Relaxed structures: TaN

Biaxial strain was applied to TaN in the (0001) plane. Positive strain is tensile. The atoms and the rest of the lattice relaxed, so that the only stress is the imposed one.

TaN (P-6m2), +1.5% biaxial strain in the (0001) plane, relaxed in PBEsol (VASP):
{"group": "P-6m2", "cell": {"a": 2.97, "c": 2.858}, "sites": [["N", "1e", "2/3", "1/3", 0], ["Ta", "1b", 0, 0, 0.5]]}

TaN (P-6m2), +1.5% biaxial strain in the (0001) plane, other dimensions held, relaxed in PBEsol (VASP):
{"group": "P-6m2", "cell": {"a": 2.97, "c": 2.873}, "sites": [["N", "1e", "2/3", "1/3", 0], ["Ta", "1b", 0, 0, 0.5]]}
